Computed properties of Sn2GeAl5 (P3m1)

This crystal was modelled from Sn2GeSi5 (P3m1; itself made from Si by substitution) by replacing Si by Al.

The geometry is from r2SCAN (VASP, 500 eV cutoff) under symmetry constraints. Values from PBEsol (VASP) and the machine-learned potential PET-MAD-S 1.6 follow a separate relaxation.

Computing times, on virtual CPUs of a shared AMD EPYC server
Method | k-points | One run
r2SCAN (VASP) | 10×10×3 | 4.5 min on 1 CPU
PBEsol (VASP) | 10×10×3 | 2.1 min on 1 CPU
PET-MAD-S 1.6 | n/a | under 1 s on 1 CPU
One run is the wall time to compute the 8-atom cell from scratch, at fixed geometry with those k-points, plus any analysis of its bands, orbitals and charges, which differs between methods.

An atom moved by 1.1 Å as the cell relaxed, so its bonds may not be those that it was built with. The density of states is a broadened average over interpolated bands, and can be 20% or more from the value at the Fermi level itself.

{"space_group": "P3m1 (No. 156)", "abc_angstrom": [4.184, 4.184, 11.908], "angles": [90, 90, 120], "sites": [["Al", "1a", 0, 0, 0.4284], ["Al", "1a", 0, 0, 0.2096], ["Al", "1b", 0.3333, 0.6667, 0.3301], ["Al", "1b", 0.3333, 0.6667, 0.1006], ["Al", "1c", 0.6667, 0.3333, 0.5265], ["Ge", "1a", 0, 0, 0.6481], ["Sn", "1a", 0, 0, 0.9765], ["Sn", "1c", 0.6667, 0.3333, 0.7803]]}

Formation energy (eV/atom): r2SCAN gives 0.206, PBEsol gives 0.168, PET-MAD-S 1.6 gives 0.206
Volume per atom (Å³): r2SCAN gives 22.56, PBEsol gives 22.10, PET-MAD-S 1.6 gives 22.38
Bulk modulus (GPa): PET-MAD-S 1.6 gives 56
Density of states at E_F (states/eV per atom): r2SCAN gives 0.38, PBEsol gives 0.46

It has no band gap in r2SCAN, and the states at the Fermi level are mainly Sn p and Al p.

At 0 K, PET-MAD-S 1.6 finds no imaginary vibration in a supercell of 32 atoms. In r2SCAN it is unstable against its elements.